Trigonal InGaBP3 from first principles

The starting structure is that of InP (F-43m), with 1/3 of the In replaced by B and 1/3 of the In replaced by Ga in one ordered arrangement.

We optimised the atoms and lattice with plane-wave PBEsol in VASP, keeping the symmetry. We then ran the hybrid HSEsol (VASP) on the result. For comparison we relaxed it with the machine-learned potential PET-OMat-S.

Computing times, on virtual CPUs of a shared server
Method | k-points | One run
PBEsol (VASP) | 8×8×3 | not given
r2SCAN (GPAW) | 8×8×3 | 92 s on 2 CPUs
HSEsol (VASP) | 4×4×2 | not given
PET-OMat-S | n/a | under 1 s on 1 CPU
One run is the wall time to compute the 6-atom cell from scratch, at fixed geometry with those k-points, plus any analysis of its bands, orbitals and charges, which differs between methods.

The formation energy's elemental references include orthorhombic P. The hardness isn't simulated, but is estimated as 0.151 times the shear modulus, by Teter's empirical rule. In tests on known covalent crystals, that was typically within 20% of the measured hardness, and at times 50% off. It leaves out the hardening of real samples by alloying, dopants and other defects.

Property | PBEsol | HSEsol | PET-OMat-S
Band gap (eV) | 0.21 | 0.90 | n/a
Formation energy (eV/atom) | −0.021 | n/a | −0.031
Volume per atom (Å³) | 18.77 | n/a | 19.36
Bulk modulus (GPa) | 88 | n/a | 80
Vickers hardness estimate (GPa) | 6.9 | n/a | 5.7

The PBEsol gap is so narrow that the bands may be crossed or inverted.

At 0 K, PBEsol finds no imaginary vibration at the zone centre.

The crystal is trigonal (P3m1). Its primitive cell in extended XYZ format, in Å:
6
Lattice="3.7256 0 0 -1.8628 3.2265 0 0 0 9.3691" pbc="T T T"
B 0 2.151 3.132
P 0 0 6.92
P 1.863 1.075 3.72
P 0 2.151 1.193
Ga 1.863 1.075 6.063
In 0 0 0.052

In has 4 P at 2.43 to 2.50 Å; Ga has 4 P at 2.32 to 2.34 Å; B has 4 P at 1.94 to 2.23 Å.